Tetragonal AgInSn5 from first principles

AgInSn5 was derived from AgInGa5 (P4/mmm) by replacing Ga by Sn.

Method
Our DFT code relaxed the cell in r2SCAN, with our DFT code's soft PAW datasets, plane waves to 500 eV, Gaussian smearing of 0.1 eV. That geometry also served for the hybrid HISS+SOC (our DFT code). A copy was also relaxed with the hybrid HSE06 (our DFT code) and PBEsol (our DFT code).

Computing times, on virtual CPUs of a shared AMD EPYC server
Method | k-points | One run
r2SCAN (our DFT code) | 9×9×4 | 52 s on 1 CPU
r2SCAN (VASP) | 9×9×4 | not given
PBEsol (our DFT code) | 9×9×4 | 36 s on 1 CPU
r2SCAN+SOC (our DFT code) | 9×9×4 | 54 s on 2 CPUs
HISS+SOC (our DFT code) | 7×7×3 | 78 s on 16 CPUs
HSE06 (our DFT code) | 7×7×3 | 49 s on 4 CPUs
One run is the wall time to compute the 7-atom cell from scratch, at fixed geometry with those k-points, plus any analysis of its bands, orbitals and charges, which differs between methods.

A machine-learned potential finds that this structure, once disturbed, distorts and gains at least 40 meV per atom. HSE06 tends to make a metal's bands too wide and its moments too large, so a GGA is often nearer to measurement. HISS+SOC tends to make a metal's bands too wide and its moments too large, so a GGA is often nearer to measurement. HISS is a doubly range-separated hybrid on PBE, with exact exchange only at middle range. The density of states is a broadened average over interpolated bands, and can be 20% or more from the value at the Fermi level itself.

Structure
Tetragonal, P4/mmm (No. 123), with a = 4.593 Å, c = 9.023 Å
Sn 1c (1/2, 1/2, 0), 4i (0, 1/2, 0.256)
Ag 1a (0, 0, 0)
In 1d (1/2, 1/2, 1/2)

Properties
Property | r2SCAN | HSE06 | PBEsol | HISS+SOC
Formation energy (eV/atom) | 0.213 | 0.163 | 0.074 | n/a
Volume per atom (Å³) | 27.19 | 27.37 | 26.43 | n/a
Density of states at E_F (states/eV per atom) | 0.51 | 0.40 | 0.52 | 0.39
Highest phonon at Γ (cm⁻¹) | n/a | n/a | 126 | n/a

It has no band gap in r2SCAN. It has none in HISS+SOC or HSE06 either.

Stability
At 0 K, PBEsol finds almost no stiffness against one strain. In r2SCAN it is unstable against its elements.